Ba8Ir4CuAu3 (R3m)

This crystal was modelled from Ba2IrCu (R3m) by replacing 75% of the Cu by Au in an ordered pattern.

Method
r2SCAN: meta-GGA DFT (VASP), gave the structure
PBEsol: plane-wave DFT (VASP), relaxed for itself
PET-OMat-S: machine-learned potential, relaxed for itself
optPBE-vdW: plane-wave DFT (VASP), at the r2SCAN geometry

Computing times, on virtual CPUs of a shared Intel Xeon server
Method | k-points | One run
r2SCAN (VASP) | 5×5×5 | not given
r2SCAN (GPAW) | 5×5×5 | 39 min on 8 CPUs
PBEsol (VASP) | 5×5×5 | not given
optPBE-vdW (VASP) | 5×5×5 | not given
PET-OMat-S | n/a | under 1 s on 1 CPU
One run is the wall time to compute the 16-atom cell from scratch, at fixed geometry with those k-points, plus any analysis of its bands, orbitals and charges, which differs between methods.

optPBE-vdW is a nonlocal van der Waals functional whose exchange was fitted to molecular dimers. The density of states is a broadened average over interpolated bands, and can be 20% or more from the value at the Fermi level itself.

Structure
{"space_group": "R3m (No. 160, hexagonal axes)", "abc_angstrom": [9.106, 9.106, 25.429], "angles": [90, 90, 120], "sites": [["Au", "9b", 0.1687, 0.3374, 0.0856], ["Cu", "3a", 0, 0, 0.7527], ["Ba", "9b", 0.3358, 0.1679, 0.1655], ["Ba", "3a", 0, 0, 0.4984], ["Ba", "9b", 0.3367, 0.1683, 0.0063], ["Ba", "3a", 0, 0, 0.3395], ["Ir", "9b", 0.5093, 0.0186, 0.0859], ["Ir", "3a", 0, 0, 0.0858]]}

Properties
Property | r2SCAN | PBEsol | PET-OMat-S | optPBE-vdW
Formation energy (eV/atom) | −0.332 | −0.237 | −0.245 | n/a
Volume per atom (Å³) | 38.04 | 35.99 | 38.83 | n/a
Density of states within 0.4 eV of E_F (states/eV per atom) | 0.67 | 0.72 | n/a | 0.73

It has no band gap in r2SCAN. In GPAW, r2SCAN gives a formation energy of −0.291 eV/atom.

Stability
At 0 K, PET-OMat-S finds almost no stiffness against one strain.